Relaxed structures: SrPtSi

Films of SrPtSi with (001) faces were cut to different thicknesses. Each has the bulk's composition, and bare surfaces. Indices refer to the conventional cell of the ordered crystal (P213). The in-plane lattice was held at the bulk's, and all atoms relaxed.

The (001) surface of SrPtSi (P213), 6.5 Å film, relaxed in PBEsol (GPAW):
12
Lattice="6.4801 0 0 0 6.4801 0 0 0 18.3401" pbc="T T F"
Pt 0.425 5.913 6.645
Sr 4.26 0.893 6.781
Si 5.386 4.232 7.058
Si 1.104 1.067 8.079
Sr 2.322 4.121 8.245
Pt 5.944 2.635 8.63
Pt 2.703 0.605 9.71
Sr 5.562 5.599 10.095
Si 4.344 2.173 10.261
Si 2.146 5.488 11.282
Sr 1.02 2.347 11.559
Pt 3.665 3.807 11.695

The (001) surface of SrPtSi (P213), 9.7 Å film, relaxed in PBEsol (GPAW):
18
Lattice="6.4801 0 0 0 6.4801 0 0 0 21.5762" pbc="T T F"
Pt 0.465 5.983 6.608
Sr 4.216 0.846 6.755
Si 5.462 4.281 7.028
Si 1.098 1.066 8.144
Sr 2.357 4.126 8.261
Pt 5.905 2.637 8.578
Pt 2.682 0.528 9.764
Sr 5.633 5.614 10.062
Si 4.293 2.159 10.204
Si 2.187 5.399 11.372
Sr 0.847 2.374 11.514
Pt 3.798 3.768 11.812
Pt 0.575 5.877 12.998
Sr 4.123 0.886 13.316
Si 5.382 4.306 13.433
Si 1.018 1.041 14.548
Sr 2.264 4.087 14.821
Pt 6.015 2.742 14.968

The (001) surface of SrPtSi (P213), 12.9 Å film, relaxed in PBEsol (GPAW):
24
Lattice="6.4801 0 0 0 6.4801 0 0 0 24.8122" pbc="T T F"
Pt 0.434 5.969 6.613
Sr 4.206 0.855 6.752
Si 5.429 4.264 7.01
Si 1.085 1.065 8.132
Sr 2.343 4.13 8.272
Pt 5.898 2.643 8.58
Pt 2.69 0.549 9.739
Sr 5.634 5.626 10.036
Si 4.292 2.179 10.213
Si 2.197 5.436 11.372
Sr 0.857 2.384 11.54
Pt 3.816 3.805 11.819
Pt 0.575 5.916 12.993
Sr 4.097 0.856 13.272
Si 5.437 4.284 13.44
Si 1.052 1.061 14.599
Sr 2.394 4.094 14.776
Pt 5.93 2.691 15.074
Pt 2.658 0.597 16.232
Sr 5.583 5.59 16.54
Si 4.325 2.175 16.68
Si 2.189 5.456 17.802
Sr 0.966 2.385 18.06
Pt 3.674 3.751 18.199
